Relaxed structures: TiPt2CoSi4

A uniaxial stress strained TiPt2CoSi4 along [010]. Positive strain is tensile. Indices refer to the conventional cell of the ordered crystal (Pm). The atoms and the rest of the lattice relaxed, so that the only stress is the imposed one.

TiPt2CoSi4 (Pm), -1.5% uniaxial strain along [010], relaxed in PBE (VASP):
{"group": "Pm", "cell": {"a": 5.486, "b": 3.439, "c": 6.188, "beta": 90.1}, "sites": [["Co", "1b", 0.4952, 0.5, 0.3231], ["Pt", "1a", 0.0002, 0, 0.785], ["Pt", "1b", 0.9866, 0.5, 0.1925], ["Si", "1a", 0.1984, 0, 0.4026], ["Si", "1a", 0.6492, 0, 0.0898], ["Si", "1b", 0.3362, 0.5, 0.9532], ["Si", "1b", 0.8261, 0.5, 0.5587], ["Ti", "1a", 0.5082, 0, 0.6951]]}

TiPt2CoSi4 (Pm), -0.75% uniaxial strain along [010], relaxed in PBE (VASP):
{"group": "Pm", "cell": {"a": 5.471, "b": 3.465, "c": 6.172, "beta": 90.12}, "sites": [["Co", "1b", 0.4947, 0.5, 0.3233], ["Pt", "1a", 0.0006, 0, 0.7848], ["Pt", "1b", 0.9863, 0.5, 0.1926], ["Si", "1a", 0.1981, 0, 0.4011], ["Si", "1a", 0.6491, 0, 0.091], ["Si", "1b", 0.3364, 0.5, 0.9525], ["Si", "1b", 0.8264, 0.5, 0.5599], ["Ti", "1a", 0.5085, 0, 0.6949]]}

TiPt2CoSi4 (Pm), +0.75% uniaxial strain along [010], relaxed in PBE (VASP):
{"group": "Pm", "cell": {"a": 5.444, "b": 3.517, "c": 6.138, "beta": 90.17}, "sites": [["Co", "1b", 0.4939, 0.5, 0.3234], ["Pt", "1a", 0.001, 0, 0.7848], ["Pt", "1b", 0.9858, 0.5, 0.1927], ["Si", "1a", 0.1973, 0, 0.3981], ["Si", "1a", 0.6492, 0, 0.0932], ["Si", "1b", 0.337, 0.5, 0.951], ["Si", "1b", 0.827, 0.5, 0.5625], ["Ti", "1a", 0.5088, 0, 0.6943]]}

TiPt2CoSi4 (Pm), +1.5% uniaxial strain along [010], relaxed in PBE (VASP):
{"group": "Pm", "cell": {"a": 5.432, "b": 3.543, "c": 6.121, "beta": 90.19}, "sites": [["Co", "1b", 0.4935, 0.5, 0.3235], ["Pt", "1a", 0.0011, 0, 0.7848], ["Pt", "1b", 0.9856, 0.5, 0.1928], ["Si", "1a", 0.1968, 0, 0.3967], ["Si", "1a", 0.6494, 0, 0.0943], ["Si", "1b", 0.3373, 0.5, 0.9503], ["Si", "1b", 0.8273, 0.5, 0.5638], ["Ti", "1a", 0.509, 0, 0.6938]]}

TiPt2CoSi4 (Pm), +1.5% uniaxial strain along [010], other dimensions held, relaxed in PBE (VASP):
{"group": "Pm", "cell": {"a": 5.457, "b": 3.543, "c": 6.155, "beta": 90.15}, "sites": [["Co", "1b", 0.4943, 0.5, 0.3228], ["Pt", "1a", 0.0003, 0, 0.7838], ["Pt", "1b", 0.9863, 0.5, 0.1939], ["Si", "1a", 0.1977, 0, 0.3973], ["Si", "1a", 0.65, 0, 0.0935], ["Si", "1b", 0.3364, 0.5, 0.951], ["Si", "1b", 0.8266, 0.5, 0.5631], ["Ti", "1a", 0.5084, 0, 0.6946]]}
